Hexagonal NbPdGe from first principles

This crystal was built from TiPdGe (P-62m) by replacing Ti by Nb.

PBEsol: plane-wave DFT (our DFT code), gave the structure
HSE06: hybrid DFT (our DFT code), relaxed for itself
MACE-MPA-0: machine-learned potential, relaxed for itself
r2SCAN: meta-GGA DFT (our DFT code), relaxed for itself

Computing times, on virtual CPUs of a shared AMD EPYC server
Method | k-points | One run
PBEsol (our DFT code) | 6×6×9 | 48 s on 1 CPU
r2SCAN (our DFT code) | 6×6×9 | 72 s on 1 CPU
MS-PBEl (VASP) | 6×6×9 | not given
HSE03 (our DFT code) | 6×6×9 | 1.8 min on 8 CPUs
HSE06 (our DFT code) | 6×6×9 | 2 min on 8 CPUs
MACE-MPA-0 | n/a | under 1 s on 1 CPU
One run is the wall time to compute the 9-atom cell from scratch, at fixed geometry with those k-points, plus any analysis of its bands, orbitals and charges, which differs between methods.

HSE06 tends to make a metal's bands too wide and its moments too large, so a GGA is often nearer to measurement. The density of states is a broadened average over interpolated bands, and can be 20% or more from the value at the Fermi level itself.

The crystal is hexagonal (P-62m). Its primitive cell in POSCAR format:
NbPdGe
1.0
6.5204 0 0
-3.2602 5.6468 0
0 0 3.8093
Nb Ge Pd
3 3 3
Direct
0.4142 0 0
0.5858 0.5858 0
0 0.4142 0
0 0 0
0.3333 0.6667 0.5
0.6667 0.3333 0.5
0.745 0 0.5
0.255 0.255 0.5
0 0.745 0.5

Property | PBEsol | HSE06 | MACE-MPA-0 | r2SCAN
Formation energy (eV/atom) | −0.519 | −0.576 | −0.467 | −0.467
Volume per atom (Å³) | 15.58 | 15.71 | 15.97 | 15.88
Bulk modulus (GPa) | 198 | n/a | 182 | n/a
Density of states at E_F (states/eV per atom) | 0.84 | 0.56 | n/a | 0.83
Shear modulus (GPa) | 87 | n/a | 65 | n/a
Debye temperature from elasticity (K) | 399 | n/a | 349 | n/a
Highest phonon at Γ (cm⁻¹) | 262 | n/a | 231 | n/a

It has no band gap in PBEsol, and the states at the Fermi level are mainly Nb d. It has none in HSE03 or HSE06 either.

At 0 K, PBEsol finds no imaginary vibration in a supercell of 144 atoms, though r2SCAN finds an imaginary vibration in a supercell of 144 atoms, which may only come from too few k-points.